Relaxed structures: CdZnO2

In strained CdZnO2, one Zn atom in 9 was replaced by Fe, Cu or Ga. All runs used one cell of 36 atoms, in which the atoms and the lattice normal to the strained plane relaxed.

CdZnO2 (P3m1), under -0.75% of biaxial strain in the (0001) plane (on the ordered crystal's own axes), relaxed in PBEsol (VASP):
{"group": "P3m1", "cell": {"a": 3.354, "c": 5.677}, "sites": [["Cd", "1c", "2/3", "1/3", 0.9869], ["O", "1a", 0, 0, 0.1553], ["O", "1c", "2/3", "1/3", 0.6008], ["Zn", "1a", 0, 0, 0.4964]]}

Fe substituting for Zn in CdZnO2 (P3m1), under -0.75% of biaxial strain in the (0001) plane (on the ordered crystal's own axes), 1 in 9, spin-polarized, relaxed in PBEsol (VASP):
{"group": "R3m", "cell": {"a": 10.062, "c": 17.085}, "sites": [["Cd", "9b", 0.1105, 0.2209, 0.3386], ["Cd", "9b", 0.1106, 0.5553, 0.6702], ["Cd", "9b", 0.1108, 0.5554, 0.3376], ["Fe", "3a", 0, 0, 0.1663], ["O", "3a", 0, 0, 0.2747], ["O", "3a", 0, 0, 0.6154], ["O", "3a", 0, 0, 0.9481], ["O", "9b", 0.1068, 0.2135, 0.1343], ["O", "9b", 0.1106, 0.5553, 0.4664], ["O", "9b", 0.111, 0.2219, 0.4667], ["O", "18c", 0.0009, 0.3321, 0.2816], ["Zn", "3a", 0, 0, 0.5025], ["Zn", "3a", 0, 0, 0.8343], ["Zn", "18c", 0.0024, 0.335, 0.5017]]}

Cu substituting for Zn in CdZnO2 (P3m1), under -0.75% of biaxial strain in the (0001) plane (on the ordered crystal's own axes), 1 in 9, spin-polarized, relaxed in PBEsol (VASP):
{"group": "R3m", "cell": {"a": 10.062, "c": 16.991}, "sites": [["Cd", "9b", 0.1105, 0.221, 0.3366], ["Cd", "9b", 0.1109, 0.2217, 0.6715], ["Cd", "9b", 0.1111, 0.2221, 0.0052], ["Cu", "3a", 0, 0, 0.166], ["O", "3a", 0, 0, 0.2772], ["O", "3a", 0, 0, 0.6147], ["O", "3a", 0, 0, 0.9491], ["O", "9b", 0.1091, 0.5546, 0.8007], ["O", "9b", 0.111, 0.222, 0.8003], ["O", "9b", 0.111, 0.2221, 0.4656], ["O", "18c", 0.0005, 0.3336, 0.6153], ["Zn", "3a", 0, 0, 0.5008], ["Zn", "3a", 0, 0, 0.8351], ["Zn", "18c", 0, 0.3337, 0.168]]}

Ga substituting for Zn in CdZnO2 (P3m1), under -0.75% of biaxial strain in the (0001) plane (on the ordered crystal's own axes), 1 in 9, relaxed in PBEsol (VASP):
{"group": "R3m", "cell": {"a": 10.062, "c": 17.089}, "sites": [["Cd", "9b", 0.1108, 0.5554, 0.3371], ["Cd", "9b", 0.1108, 0.2217, 0.0039], ["Cd", "9b", 0.111, 0.2221, 0.3383], ["Ga", "3a", 0, 0, 0.1686], ["O", "3a", 0, 0, 0.2766], ["O", "3a", 0, 0, 0.615], ["O", "3a", 0, 0, 0.9475], ["O", "9b", 0.1047, 0.2093, 0.1349], ["O", "9b", 0.1108, 0.5554, 0.4658], ["O", "9b", 0.1111, 0.2222, 0.4665], ["O", "18c", 0.0015, 0.3348, 0.9481], ["Zn", "3a", 0, 0, 0.5021], ["Zn", "3a", 0, 0, 0.8338], ["Zn", "18c", 0.0028, 0.3359, 0.5017]]}
